Relaxed structures: Ti2WMoTe8

In Ti2WMoTe8, one Te atom in 24 (site 1 of 8) was replaced by P, Cl or I. All runs used one cell of 36 atoms, in which the atoms and the lattice relaxed.

Ti2WMoTe8 (P3m1), relaxed in rev-vdW-DF2 (VASP):
{"group": "P3m1", "cell": {"a": 3.617, "c": 27.739}, "sites": [["Mo", "1b", "1/3", "2/3", 0.1249], ["Te", "1b", "1/3", "2/3", 0.3085], ["Te", "1b", "1/3", "2/3", 0.4394], ["Te", "1b", "1/3", "2/3", 0.811], ["Te", "1b", "1/3", "2/3", 0.9401], ["Te", "1c", "2/3", "1/3", 0.0606], ["Te", "1c", "2/3", "1/3", 0.1893], ["Te", "1c", "2/3", "1/3", 0.5601], ["Te", "1c", "2/3", "1/3", 0.691], ["Ti", "1b", "1/3", "2/3", 0.6255], ["Ti", "1c", "2/3", "1/3", 0.374], ["W", "1c", "2/3", "1/3", 0.8756]]}

P substituting for Te (site 1 of 8) in Ti2WMoTe8 (P3m1), 1 in 24, relaxed in rev-vdW-DF2 (VASP):
{"group": "P31m", "cell": {"a": 6.278, "c": 27.708}, "sites": [["Mo", "3c", 0, 0.3332, 0.8739], ["P", "1a", 0, 0, 0.3427], ["Te", "1a", 0, 0, 0.437], ["Te", "1a", 0, 0, 0.8095], ["Te", "1a", 0, 0, 0.9382], ["Te", "2b", "1/3", "2/3", 0.3075], ["Te", "2b", "1/3", "2/3", 0.4424], ["Te", "2b", "1/3", "2/3", 0.8096], ["Te", "2b", "1/3", "2/3", 0.9381], ["Te", "3c", 0, 0.3309, 0.559], ["Te", "3c", 0, 0.3318, 0.188], ["Te", "3c", 0, 0.3341, 0.0589], ["Te", "3c", 0, 0.3348, 0.6897], ["Ti", "1a", 0, 0, 0.6257], ["Ti", "2b", "1/3", "2/3", 0.624], ["Ti", "3c", 0, 0.3588, 0.3752], ["W", "1a", 0, 0, 0.123], ["W", "2b", "1/3", "2/3", 0.1236]]}

Cl substituting for Te (site 1 of 8) in Ti2WMoTe8 (P3m1), 1 in 24, relaxed in rev-vdW-DF2 (VASP):
{"group": "P31m", "cell": {"a": 6.231, "c": 27.88}, "sites": [["Cl", "1a", 0, 0, 0.3203], ["Mo", "3c", 0, 0.3334, 0.8754], ["Te", "1a", 0, 0, 0.4404], ["Te", "1a", 0, 0, 0.8111], ["Te", "1a", 0, 0, 0.9396], ["Te", "2b", "1/3", "2/3", 0.3079], ["Te", "2b", "1/3", "2/3", 0.4375], ["Te", "2b", "1/3", "2/3", 0.811], ["Te", "2b", "1/3", "2/3", 0.9396], ["Te", "3c", 0, 0.3323, 0.189], ["Te", "3c", 0, 0.3331, 0.6911], ["Te", "3c", 0, 0.3339, 0.06], ["Te", "3c", 0, 0.3339, 0.5601], ["Ti", "1a", 0, 0, 0.6254], ["Ti", "2b", "1/3", "2/3", 0.6257], ["Ti", "3c", 0, 0.3288, 0.3731], ["W", "1a", 0, 0, 0.1242], ["W", "2b", "1/3", "2/3", 0.1246]]}

I substituting for Te (site 1 of 8) in Ti2WMoTe8 (P3m1), 1 in 24, relaxed in rev-vdW-DF2 (VASP) (doubtful):
{"group": "P31m", "cell": {"a": 6.266, "c": 27.886}, "sites": [["I", "1a", 0, 0, 0.3095], ["Mo", "3c", 0, 0.3335, 0.8748], ["Te", "1a", 0, 0, 0.4393], ["Te", "1a", 0, 0, 0.8108], ["Te", "1a", 0, 0, 0.9387], ["Te", "2b", "1/3", "2/3", 0.3104], ["Te", "2b", "1/3", "2/3", 0.4409], ["Te", "2b", "1/3", "2/3", 0.8107], ["Te", "2b", "1/3", "2/3", 0.9387], ["Te", "3c", 0, 0.3332, 0.0594], ["Te", "3c", 0, 0.3333, 0.5609], ["Te", "3c", 0, 0.3334, 0.6912], ["Te", "3c", 0, 0.3337, 0.1879], ["Ti", "1a", 0, 0, 0.6261], ["Ti", "2b", "1/3", "2/3", 0.6261], ["Ti", "3c", 0, 0.3383, 0.3762], ["W", "1a", 0, 0, 0.1237], ["W", "2b", "1/3", "2/3", 0.1236]]}
